TiSbSe4 (C2/m)

The starting structure is a calculated one from the Alexandria database (agm005738433).

Structure relaxed by r2SCAN+D3(BJ) in our DFT code. Also run on that structure: the hybrid HSE06+D3(BJ) (our DFT code) and LDA (VASP). Relaxed separately: rVV10 (our DFT code).

Computing times, on virtual CPUs of a shared AMD EPYC server
Method | k-points | One run
r2SCAN+D3(BJ) (our DFT code) | 9×6×9 | 2 min on 1 CPU
r2SCAN+D3(BJ) (VASP) | 9×6×9 | not given
rVV10 (our DFT code) | 9×6×9 | 79 s on 1 CPU
LDA (VASP) | 9×6×9 | not given
r2SCAN-L (VASP) | 9×6×9 | not given
r2SCAN+rVV10 (VASP) | 9×6×9 | not given
HSE06+D3(BJ) (our DFT code) | 9×6×9 | 2.5 min on 8 CPUs
One run is the wall time to compute the 6-atom cell from scratch, at fixed geometry with those k-points, plus any analysis of its bands, orbitals and charges, which differs between methods.

HSE06+D3(BJ) tends to make a metal's bands too wide and its moments too large, so a GGA is often nearer to measurement. The density of states is a broadened average over interpolated bands, and can be 20% or more from the value at the Fermi level itself.

The crystal is monoclinic (C2/m). Its primitive cell in JSON:
{"lattice_angstrom": [[0.0, 3.6898, 0.0], [-2.8957, 0.0, 5.9306], [6.8735, -1.8449, -0.3047]], "species": ["Ti", "Se", "Se", "Se", "Se", "Sb"], "fractional": [[0.0, 0.0, 0.0], [0.1295, 0.8193, 0.259], [0.8705, 0.1807, 0.741], [0.3768, 0.7222, 0.7537], [0.6232, 0.2778, 0.2463], [0.5, 0.5, 0.0]]}

Property | Method and value
Formation energy (eV/atom) | r2SCAN+D3(BJ) gives −0.731, rVV10 gives −0.584
Volume per atom (Å³) | r2SCAN+D3(BJ) gives 24.53, rVV10 gives 25.16
Bulk modulus (GPa) | rVV10 gives 38
Density of states at E_F (states/eV per atom) | r2SCAN+D3(BJ) gives 0.35, HSE06+D3(BJ) gives 0.27, rVV10 gives 0.50, LDA gives 0.46
Shear modulus (GPa) | rVV10 gives 16
Highest phonon at Γ (cm⁻¹) | rVV10 gives 249

It has no band gap in r2SCAN+D3(BJ), and the states at the Fermi level are mainly Se p and Ti d. It has none in HSE06+D3(BJ) either.

At 0 K, rVV10 finds it unstable, with imaginary vibration at the zone centre (down to 38i cm⁻¹), though local-orbital LDA in the program CP2K finds no imaginary vibration at the zone centre.